Relaxed structures: ScIn3Al2N6

In ScIn3Al2N6, every Al atom was replaced by B or Ga. Each began in the structure of ScIn3Al2N6, and the atoms and the lattice relaxed within its symmetry.

ScIn3Ga2N6 (Cm), held on the lattice of ScIn3Al2N6, relaxed in PBEsol (VASP):
{"group": "Cm", "cell": {"a": 12.407, "b": 3.367, "c": 8.027, "beta": 105.32}, "sites": [["Ga", "2a", 0.226, 0, 0.448], ["Ga", "2a", 0.3875, 0.5, 0.7731], ["In", "2a", 0.0566, 0.5, 0.1107], ["In", "2a", 0.1133, 0.5, 0.7178], ["In", "2a", 0.4405, 0.5, 0.3931], ["N", "2a", 0.0078, 0, 0.6622], ["N", "2a", 0.0794, 0, 0.2814], ["N", "2a", 0.1871, 0.5, 0.9862], ["N", "2a", 0.2455, 0.5, 0.5875], ["N", "2a", 0.3366, 0, 0.3175], ["N", "2a", 0.3999, 0, 0.9102], ["Sc", "2a", 0.2798, 0, 0.0524]]}
